C2H8Cl2N4Te2Zn (P-1)

This crystal was modelled from C2H8Cl2N4O2Zn (P-1) by replacing O by Te.

HSE06+D3: hybrid DFT (VASP), gave the structure
r2SCAN+D3(BJ): meta-GGA DFT (our DFT code), relaxed for itself

Computing times, on virtual CPUs of a shared AMD EPYC server
Method | k-points | One run
HSE06+D3 (VASP) | 3×3×2 | not given
r2SCAN+D3(BJ) (our DFT code) | 4×4×2 | 84 s on 2 CPUs
TM (VASP) | 4×4×2 | not given
mBJ (VASP) | 4×4×2 | not given
DD-RSH-CAM (VASP) | 2×2×1 | not given
One run is the wall time to compute the 38-atom cell from scratch, at fixed geometry with those k-points, plus any analysis of its bands, orbitals and charges, which differs between methods. One run of DD-RSH-CAM (VASP) leaves out the run for its permittivity. Semilocal runs correct the energies, forces and stresses of HSE06+D3 (VASP) for a coarse k-mesh, and a single run's time leaves them out.

An atom moved by 1.7 Å as the cell relaxed, so its bonds may not be those that it was built with. Spin-orbit coupling is left out of the properties listed below, though the crystal holds Te. The formation energy's elemental references include diamond-cubic C. HSE06+D3 (VASP): In tests on layered crystals, this functional mostly had a layer's own lattice within 1%, but put the layers 2 to 3% too far apart. The HSE06+D3 k-mesh is coarse, which can put its gap about 0.05 eV off.

Band gap (eV): HSE06+D3 gives 3.75, r2SCAN+D3(BJ) gives 3.04
Formation energy (eV/atom): r2SCAN+D3(BJ) gives −0.350
Volume per atom (Å³): HSE06+D3 gives 16.19, r2SCAN+D3(BJ) gives 15.67

In HSE06+D3 the gap is indirect. The hybrid DD-RSH-CAM in the program VASP disagrees on the band gap, giving 5.10 eV.

At 0 K, rVV10 in our DFT code finds no imaginary vibration at the zone centre.

data_C2H8Cl2N4Te2Zn
_symmetry_space_group_name_H-M 'P-1'
_symmetry_Int_Tables_number 2
_cell_length_a 7.507
_cell_length_b 7.653
_cell_length_c 12.579
_cell_angle_alpha 75.48
_cell_angle_beta 81.36
_cell_angle_gamma 61.66
loop_
_atom_site_label
_atom_site_fract_x
_atom_site_fract_y
_atom_site_fract_z
H1 0.0081 0.2434 0.597
H2 0.2371 0.679 0.4351
H3 0.6408 0.0759 0.5967
H4 0.1911 0.1757 0.3573
H5 0.6298 0.1714 0.0042
H6 0.7577 0.0827 0.1269
H7 0.1288 0.3031 0.0716
H8 0.2948 0.0441 0.112
C1 0.0744 0.9816 0.3703
C2 0.1718 0.1282 0.9637
N1 0.1051 0.7929 0.4036
N2 0.2005 0.1614 0.0555
N3 0.2198 0.0296 0.3752
N4 0.728 0.0545 0.0587
Te1 0.7885 0.2003 0.3103
Te2 0.0481 0.6381 0.1456
Cl1 0.4808 0.7133 0.1844
Cl2 0.292 0.3218 0.5623
Zn1 0.2266 0.4378 0.7229